Rb4BrCl3 (Pm-3m)

Rb4BrCl3 was built from RbCl (Fm-3m) by replacing 25% of the Cl by Br in an ordered pattern.

PBEsol: plane-wave DFT (VASP), gave the structure
PET-OMAD-S: machine-learned potential, relaxed for itself

Computing times, on virtual CPUs of a shared server
Method | k-points | One run
PBEsol (VASP) | 4×4×4 | 49 s on 1 CPU
PET-OMAD-S | n/a | under 1 s on 1 CPU
One run is the wall time to compute the 8-atom cell from scratch, at fixed geometry with those k-points, plus any analysis of its bands, orbitals and charges, which differs between methods.

The formation energy's elemental references include the Br2 molecule. The thermal expansion is from quasi-harmonic theory to first order, for the perfect crystal. Against 85 measured crystals, PBEsol's mean coefficient was typically 8% off in insulators and 12% in metals, mostly too low, and one time in ten a quarter off or more. The phonons were computed in supercells, with k-meshes of their own. The learned potential's expansion is only a rough guide: typically 10% off PBEsol's, and at times a third or more.

The crystal is cubic (Pm-3m). Its primitive cell in POSCAR format:
Rb4BrCl3
1.0
0 -6.6288 0
0 0 6.6288
-6.6288 0 0
Br Cl Rb
1 3 4
Direct
0.5 0.5 0.5
0.5 0 0
0 0.5 0
0 0 0.5
0 0 0
0 0.5 0.5
0.5 0 0.5
0.5 0.5 0

At 0 K, PBEsol finds no imaginary vibration at the zone centre. Its PBEsol energy of mixing from RbCl and RbBr in the Fm-3m structure is +7 meV/atom.

Method | Band gap (eV) | Formation energy (eV/atom) | Volume per atom (Å³) | Mean linear thermal expansion coefficient at 300 K (10⁻⁶/K)
PBEsol | 4.65 | −1.942 | 36.41 | 38.7
PET-OMAD-S | n/a | n/a | 36.40 | 40.8

In PBEsol the gap is direct in this ordered cell; the valence edge is mainly Br p and Cl p.